Crystal record: CeSnO4 (C2/c)

CeSnO4 was derived from CeHfO4 (C2/c) by replacing Hf by Sn.

Method
PBEsol: plane-wave DFT (VASP), gave the structure
HSE03: hybrid DFT (VASP), at the PBEsol geometry
SevenNet-0: machine-learned potential, relaxed for itself
rSCAN: meta-GGA DFT (VASP), at the PBEsol geometry

Computing times, on virtual CPUs of a shared server
Method | k-points | One run
PBEsol (VASP) | 5×5×7 | 3.8 min on 8 CPUs
rSCAN (VASP) | 5×5×7 | 6.4 min on 6 CPUs
HSE03 (VASP) | 3×3×4 | 16 min on 16 CPUs
SevenNet-0 | n/a | under 1 s on 1 CPU
One run is the wall time to compute the 12-atom cell from scratch, at fixed geometry with those k-points, plus any analysis of its bands, orbitals and charges, which differs between methods.

The HSE03 k-mesh misses a band edge, which was reached by a step of 0.08 eV along the PBEsol bands. In PBEsol, the valence edge lies off the points of symmetry and was only roughly located, which at times puts the hole mass 10% or more off.

Structure
The crystal is monoclinic (C2/c). Its primitive cell in extended XYZ format, in Å:
12
Lattice="3.524 -5.5122 0.025 3.524 5.5122 0.025 -3.348 0 3.9455" pbc="T T T"
O 1.222 2.366 1.374
O 4.152 2.366 0.649
O 2.754 0.32 2.962
O -0.728 0.32 3.006
O 4.428 -0.32 0.99
O 0.946 -0.32 1.033
O -0.452 -2.366 3.347
O 2.478 -2.366 2.622
Ce 1.013 3.977 2.984
Ce 2.687 -3.977 1.011
Sn 2.687 1.008 1.011
Sn 1.013 -1.008 2.984

Ce has 8 O at 2.25 to 2.57 Å; Sn has 6 O at 2.03 to 2.19 Å.

Properties
Band gap (eV): PBEsol gives 1.87, HSE03 gives 3.31, rSCAN gives 2.12
Formation energy (eV/atom): PBEsol gives −2.572, SevenNet-0 gives −2.519
Volume per atom (Å³): PBEsol gives 12.85, SevenNet-0 gives 13.38
Bulk modulus (GPa): SevenNet-0 gives 138
Harmonic-mean hole mass (m_e): PBEsol gives 2.00

In PBEsol the gap is nearly direct; the valence edge is mainly O p; the conduction edge is mainly Ce f.

Stability
At 0 K, SevenNet-0 finds no imaginary vibration in a supercell of 24 atoms.